Relaxed structures: SnGeSi

In SnGeSi, a fraction x of the Sn atoms was replaced by Pb. Every composition used one cell of 12 atoms with 4 of these sites, and the atoms and the lattice relaxed.

SnGeSi (P-1), relaxed in r2SCAN:
{"group": "P-1", "cell": {"a": 4.145, "b": 5.914, "c": 7.182, "alpha": 113.91, "beta": 106.77, "gamma": 90.01}, "sites": [["Ge", "2i", 0.0871, 0.6842, 0.1742], ["Si", "2i", 0.2438, 0.6009, 0.4876], ["Sn", "2i", 0.4058, 0.0391, 0.8116]]}

SnGeSi (P-1), relaxed in PBEsol:
{"group": "P-1", "cell": {"a": 4.134, "b": 5.9, "c": 7.162, "alpha": 113.89, "beta": 106.77, "gamma": 90.02}, "sites": [["Ge", "2i", 0.0871, 0.6842, 0.1744], ["Si", "2i", 0.2439, 0.6002, 0.4877], ["Sn", "2i", 0.4055, 0.0382, 0.811]]}

SnGeSi (P-1), relaxed in HSE06:
{"group": "P-1", "cell": {"a": 4.143, "b": 5.91, "c": 7.179, "alpha": 113.9, "beta": 106.77, "gamma": 90.01}, "sites": [["Ge", "2i", 0.0872, 0.6848, 0.1744], ["Si", "2i", 0.2441, 0.6012, 0.4881], ["Sn", "2i", 0.4058, 0.0387, 0.8117]]}

Sn3PbGe4Si4 (P1), relaxed in r2SCAN:
12
Lattice="-2.0799 -2.9229 -6.2564 -4.16 5.9506 -0.001 4.1592 5.9501 -0.0006" pbc="T T T"
Ge -2.113 -0.504 -5.169
Ge -2.047 5.444 -5.169
Pb -4.16 3.799 -5.08
Sn 0 3.812 -5.077
Si -2.081 0.876 -3.195
Si -2.08 6.83 -3.209
Si 0.002 2.152 -3.052
Si -0.003 8.072 -3.008
Sn -2.085 5.145 -1.226
Sn 2.083 5.165 -1.175
Ge 0.001 3.566 -1.099
Ge -0.002 9.511 -1.088

Sn3PbGe4Si4 (P1), relaxed in PBEsol:
12
Lattice="-2.0721 -2.918 -6.2455 -4.1441 5.9437 -0.0025 4.1432 5.943 -0.0019" pbc="T T T"
Ge -2.105 -0.5 -5.16
Ge -2.039 5.441 -5.161
Pb -4.143 3.79 -5.07
Sn -0.001 3.802 -5.066
Si -2.073 0.879 -3.188
Si -2.073 6.826 -3.206
Si 0.002 2.146 -3.048
Si -0.003 8.06 -3.006
Sn -2.077 5.146 -1.23
Sn 2.076 5.165 -1.177
Ge 0 3.56 -1.098
Ge -0.003 9.498 -1.089

Sn3PbGe4Si4 (P1), relaxed in HSE06:
12
Lattice="-2.0792 -2.9191 -6.2517 -4.1591 5.9428 -0.0008 4.1579 5.9419 -0.0005" pbc="T T T"
Ge -2.109 -0.51 -5.164
Ge -2.049 5.43 -5.164
Pb -4.159 3.794 -5.077
Sn 0 3.804 -5.074
Si -2.08 0.875 -3.189
Si -2.08 6.82 -3.203
Si 0.002 2.149 -3.053
Si -0.003 8.064 -3.014
Sn -2.084 5.141 -1.221
Sn 2.082 5.16 -1.174
Ge 0.001 3.564 -1.098
Ge -0.003 9.502 -1.088

SnPbGe2Si2 (P-1), relaxed in PBEsol:
{"group": "P-1", "cell": {"a": 7.238, "b": 7.289, "c": 7.291, "alpha": 100.56, "beta": 99.82, "gamma": 119.75}, "sites": [["Ge", "2i", 0.2045, 0.3798, 0.7], ["Ge", "2i", 0.2872, 0.1138, 0.7914], ["Pb", "2i", 0.4084, 0.2207, 0.1844], ["Si", "2i", 0.0651, 0.5779, 0.178], ["Si", "2i", 0.4347, 0.9172, 0.3237], ["Sn", "2i", 0.0833, 0.2802, 0.3173]]}

SnPbGe2Si2 (P-1), relaxed in HSE06:
{"group": "P-1", "cell": {"a": 7.234, "b": 7.283, "c": 7.291, "alpha": 100.31, "beta": 99.6, "gamma": 119.72}, "sites": [["Ge", "2i", 0.2058, 0.3812, 0.6994], ["Ge", "2i", 0.2868, 0.1133, 0.7929], ["Pb", "2i", 0.4089, 0.2217, 0.1837], ["Si", "2i", 0.0653, 0.5772, 0.1782], ["Si", "2i", 0.4345, 0.9181, 0.3234], ["Sn", "2i", 0.0835, 0.2789, 0.3179]]}

SnPb3Ge4Si4 (P1), relaxed in r2SCAN:
12
Lattice="-2.089 -2.9626 -6.3207 -4.1776 6.0501 -0.0099 4.176 6.049 -0.0086" pbc="T T T"
Ge -2.091 -0.473 -5.22
Ge -2.09 5.582 -5.241
Pb -4.175 3.886 -5.091
Pb -0.007 3.868 -5.146
Si -2.088 6.977 -3.289
Si -2.091 0.894 -3.232
Si 0.001 2.166 -3.055
Si -0.002 8.209 -3.047
Pb -2.089 5.249 -1.241
Sn 2.089 5.232 -1.246
Ge 0.035 3.589 -1.109
Ge -0.035 9.64 -1.119

SnPb3Ge4Si4 (P1), relaxed in PBEsol:
12
Lattice="-2.079 -2.9628 -6.309 -4.155 6.0467 -0.009 4.1563 6.0475 -0.0078" pbc="T T T"
Ge -2.082 -0.472 -5.209
Ge -2.08 5.581 -5.229
Pb -4.154 3.875 -5.078
Pb -0.007 3.859 -5.132
Si -2.075 6.977 -3.281
Si -2.08 0.897 -3.225
Si 0.001 2.161 -3.048
Si 0 8.202 -3.039
Sn 2.08 5.238 -1.246
Pb -2.076 5.251 -1.242
Ge 0.037 3.586 -1.107
Ge -0.032 9.635 -1.117

SnPb3Ge4Si4 (P1), relaxed in HSE06:
12
Lattice="-2.0938 -2.9491 -6.304 -4.1881 6.0218 -0.0093 4.1858 6.0202 -0.0081" pbc="T T T"
Ge -2.096 -0.486 -5.205
Ge -2.095 5.541 -5.224
Pb -4.185 3.871 -5.081
Pb -0.007 3.852 -5.132
Si -2.093 6.942 -3.271
Si -2.097 0.891 -3.22
Si 0 2.156 -3.054
Si -0.003 8.172 -3.048
Pb -2.094 5.223 -1.233
Sn 2.094 5.207 -1.237
Ge 0.031 3.583 -1.107
Ge -0.032 9.606 -1.116

PbGeSi (P-1), relaxed in r2SCAN:
{"group": "P-1", "cell": {"a": 4.183, "b": 6.105, "c": 7.324, "alpha": 113.95, "beta": 106.58, "gamma": 90.02}, "sites": [["Ge", "2i", 0.0862, 0.6728, 0.1741], ["Pb", "2i", 0.4031, 0.0368, 0.8049], ["Si", "2i", 0.2409, 0.5932, 0.4818]]}

PbGeSi (P-1), relaxed in PBEsol:
{"group": "P-1", "cell": {"a": 4.164, "b": 6.099, "c": 7.305, "alpha": 66.02, "beta": 73.46, "gamma": 89.98}, "sites": [["Ge", "2i", 0.0856, 0.6729, 0.8258], ["Pb", "2i", 0.4037, 0.0352, 0.196], ["Si", "2i", 0.2408, 0.5925, 0.5183]]}

PbGeSi (P-1), relaxed in HSE06:
{"group": "P-1", "cell": {"a": 4.188, "b": 6.077, "c": 7.309, "alpha": 66.11, "beta": 73.35, "gamma": 90.0}, "sites": [["Ge", "2i", 0.0867, 0.6748, 0.8258], ["Pb", "2i", 0.4031, 0.0369, 0.1946], ["Si", "2i", 0.2415, 0.5944, 0.5169]]}
